Crystal record: Rh21Pd6Ni (P4mm)

The starting structure is that of PdCu3 (P4mm), with the Pd on one of its sites replaced by Ni, and Cu replaced by Rh.

VASP relaxed the atoms and the lattice in PBE, with PBE PAW potentials (Ni_pv, Rh_pv, Pd), a 520 eV cutoff, Gaussian smearing of 0.1 eV and 7×7×1 k-points along the computed cell's own vectors. The spins are collinear and spin–orbit coupling is left out, so no moment has an orbital part. An atom's moment is the part within a sphere round it, so the atoms' moments needn't add up to the cell's. In a test, such moments on V to Ni lay typically 0.2 to 0.4 μB from measured ordered moments.

Computing times, on virtual CPUs of a shared Intel Xeon server
Method | k-points | Work | Runs | Total CPU time
PBE (VASP) | 7×7×1 | 1 cell of 28 atoms, relaxed | 2 | 7.5 h
A total includes any relaxation, mostly from another method's geometry, and further runs for band edges, spin states, other properties or references, whose cells and meshes can differ.

The PBE formation energy is against the pure elements, each relaxed by the same method, and has no fitted corrections. In a test on known compounds, such values lay typically 0.05 eV per atom from measured enthalpies, and over 0.18 in one case of ten.

The crystal is tetragonal (P4mm). Its 28-atom cell in extended XYZ format, in Å:
28
Lattice="3.8449 0 0 0 3.8449 0 0 0 26.9343" pbc="T T T"
Ni 0 0 3.795
Rh 1.922 1.922 26.925
Rh 1.922 1.922 7.586
Rh 0 1.922 17.265
Rh 0 1.922 25.008
Rh 1.922 0 17.265
Rh 0 0 15.316
Rh 1.922 0 25.008
Rh 1.922 0 21.136
Rh 0 1.922 9.521
Rh 1.922 0 5.638
Rh 0 1.922 13.393
Rh 1.922 0 1.959
Rh 0 1.922 1.959
Rh 0 0 19.2
Rh 1.922 0 9.521
Rh 0 1.922 5.638
Rh 1.922 1.922 3.801
Rh 0 0 23.084
Rh 1.922 0 13.393
Rh 0 1.922 21.136
Rh 1.922 1.922 11.47
Pd 0 0 11.447
Pd 1.922 1.922 19.2
Pd 1.922 1.922 23.065
Pd 1.922 1.922 15.338
Pd 0 0 0.02
Pd 0 0 7.587

Spin moments in μB, in the same order of atoms:
PBE: 0.82 0.12 0.10 −0.06 −0.02 −0.06 −0.03 −0.02 −0.04 −0.05 0.31 −0.02 0.31 0.31 −0.05 −0.05 0.31 0.41 −0.04 −0.02 −0.04 −0.04 −0.03 −0.04 −0.02 −0.03 0.09 0.07

Net spin moment of the 28-atom cell: PBE gives 2.11 μB
Formation energy: PBE gives 0.084 eV/atom
Volume: PBE gives 14.22 Å³ per atom

In PBE the state given has parallel spins, and no gap or one of under 0.1 eV. Its spins started with sizes of 1.5 μB on Ni. The crystal was relaxed from a start with parallel spins. No other order was tried, so the true one is left open. The relaxation kept the symmetry of the atoms and their starting spins. Any distortions of under 0.02 Å were then averaged out.

As the formation energy is positive, the crystal is unstable against its elements in this method.